Relaxed structures: MgPbSnS3

Films of MgPbSnS3 with (11-20) faces were cut to different thicknesses. Each has the bulk's composition, and bare surfaces. The in-plane lattice was held at the bulk's, and all atoms relaxed.

The (11-20) surface of MgPbSnS3 (P3m1), 4.0 Å film, relaxed in PBEsol:
12
Lattice="9.8645 0 0 0 6.8697 0 0 0 14.9832" pbc="T T F"
Pb 6.521 5.61 6.406
Sn 0.032 3.349 6.491
S 1.677 6.23 6.611
S 4.894 3.082 6.661
S 8.296 1.131 6.852
Mg 3.242 1.208 7.313
Mg 3.242 4.642 7.671
S 8.296 4.565 8.131
S 4.894 6.516 8.322
S 1.677 2.795 8.372
Sn 0.032 6.784 8.492
Pb 6.521 2.175 8.577

The (11-20) surface of MgPbSnS3 (P3m1), 5.9 Å film, relaxed in PBEsol:
18
Lattice="9.8645 0 0 0 6.8697 0 0 0 16.9665" pbc="T T F"
Pb 6.353 5.34 6.427
S 8.391 1.231 6.469
Sn 9.627 3.308 6.46
S 2.093 6.124 6.617
S 4.602 3.328 6.657
Mg 3.303 1.272 6.929
Sn 0.364 0.017 8.483
Pb 6.62 2.109 8.483
S 1.59 2.536 8.483
S 8.17 4.606 8.483
Mg 3.217 4.717 8.483
S 5.013 6.634 8.483
Mg 3.303 1.272 10.037
S 4.602 3.328 10.309
S 2.093 6.124 10.35
S 8.391 1.231 10.497
Sn 9.627 3.308 10.507
Pb 6.353 5.34 10.54

The (11-20) surface of MgPbSnS3 (P3m1), 7.9 Å film, relaxed in PBEsol:
24
Lattice="9.8645 0 0 0 6.8697 0 0 0 18.9497" pbc="T T F"
Pb 6.483 5.623 6.229
S 8.31 1.145 6.331
Sn 9.857 3.327 6.29
S 1.787 6.178 6.42
S 4.801 3.125 6.458
Mg 3.282 1.191 7.081
Mg 3.229 4.615 7.637
S 8.263 4.582 7.959
Sn 0.033 0.054 8.162
S 1.661 2.673 8.208
S 4.889 6.531 8.227
Pb 6.59 2.175 8.28
S 4.889 3.096 10.723
Pb 6.59 5.61 10.67
S 1.661 6.108 10.741
Sn 0.033 3.489 10.788
S 8.263 1.147 10.991
Mg 3.229 1.18 11.313
Mg 3.282 4.625 11.869
S 1.787 2.743 12.529
S 4.801 6.56 12.492
S 8.31 4.58 12.619
Pb 6.483 2.188 12.72
Sn 9.857 6.761 12.66

The (11-20) surface of MgPbSnS3 (P3m1), 9.9 Å film, relaxed in PBEsol:
30
Lattice="9.8645 0 0 0 6.8697 0 0 0 20.9329" pbc="T T F"
Pb 6.117 5.504 6.303
S 8.426 1.113 6.433
Sn 9.862 3.167 6.355
S 4.49 3.331 6.641
S 2.068 6.106 6.649
Mg 3.31 1.228 7.153
S 8.199 4.611 7.846
Pb 6.583 2.247 8.335
Sn 0.158 6.808 8.262
Mg 3.24 4.662 8.5
S 4.985 6.7 8.53
S 1.601 2.487 8.582
Mg 3.225 1.223 10.466
S 8.296 1.312 10.466
S 4.642 3.335 10.466
Sn 9.785 3.458 10.466
Pb 6.779 5.652 10.466
S 2.096 5.878 10.466
S 1.601 2.487 12.351
Mg 3.24 4.662 12.433
S 4.985 6.7 12.403
Pb 6.583 2.247 12.598
Sn 0.158 6.808 12.671
S 8.199 4.611 13.087
Mg 3.31 1.228 13.78
S 4.49 3.331 14.292
S 2.068 6.106 14.284
S 8.426 1.113 14.5
Sn 9.862 3.167 14.578
Pb 6.117 5.504 14.63
